Hg5MnSe2Te4 (P3m1)

Hg5MnSe2Te4 was derived from Cd5ZnSe2Te4 (P3m1; itself made from CdTe by substitution) by replacing Cd by Hg, then replacing Zn by Mn.

How was it computed?
r2SCAN: meta-GGA DFT (our DFT code), gave the structure
PBEsol: plane-wave DFT (our DFT code), relaxed for itself
MACE-MPA-0: machine-learned potential, relaxed for itself

Computing times, on virtual CPUs of a shared AMD EPYC server
Method | k-points | One run
r2SCAN (our DFT code) | 9×9×2 | 3.7 min on 4 CPUs
r2SCAN (GPAW) | 9×9×2 | not given
PBEsol (our DFT code) | 9×9×2 | 1.8 min on 2 CPUs
rMGGAC (VASP) | 9×9×2 | not given
r2SCAN+rVV10 (our DFT code) | 9×9×2 | 1.9 min on 2 CPUs
HSE06 (our DFT code) | 9×9×2 | 3.2 min on 16 CPUs
MACE-MPA-0 | n/a | under 1 s on 1 CPU
One run is the wall time to compute the 12-atom cell from scratch, at fixed geometry with those k-points, plus any analysis of its bands, orbitals and charges, which differs between methods.

The formation energy's elemental references include antiferromagnetic fcc Mn. Bulk Hg5MnSe2Te4 was computed with parallel spins. At its relaxed geometry under PBEsol, the lower of two antiparallel starts ends about 70 meV per magnetic atom lower, so the moment, gap and stability given are not the ground state's.

Where are the atoms?
The crystal is trigonal (P3m1). Its primitive cell in POSCAR format:
Hg5MnSe2Te4
1.0
4.5388 0 0
-2.2694 3.9307 0
0 0 22.1152
Mn Se Hg Te
1 2 5 4
Direct
0.6667 0.3333 0.332
0 0 0.1289
0 0 0.6229
0 0 0.008
0.3333 0.6667 0.1648
0 0 0.5024
0.3333 0.6667 0.6585
0.6667 0.3333 0.8341
0.3333 0.6667 0.2942
0.6667 0.3333 0.4553
0.3333 0.6667 0.7872
0.6667 0.3333 0.9618

What does the calculation predict?
Formation energy (eV/atom): r2SCAN gives −0.268, PBEsol gives −0.114, MACE-MPA-0 gives −0.188
Spin moment per atom (μB): r2SCAN gives 0.41, PBEsol gives 0.41
Volume per atom (Å³): r2SCAN gives 32.88, PBEsol gives 31.79, MACE-MPA-0 gives 34.41
Bulk modulus (GPa): MACE-MPA-0 gives 40

It has no band gap in r2SCAN. It has none in HSE06 either.

What is known of its stability?
At 0 K, MACE-MPA-0 finds no imaginary vibration in a supercell of 48 atoms.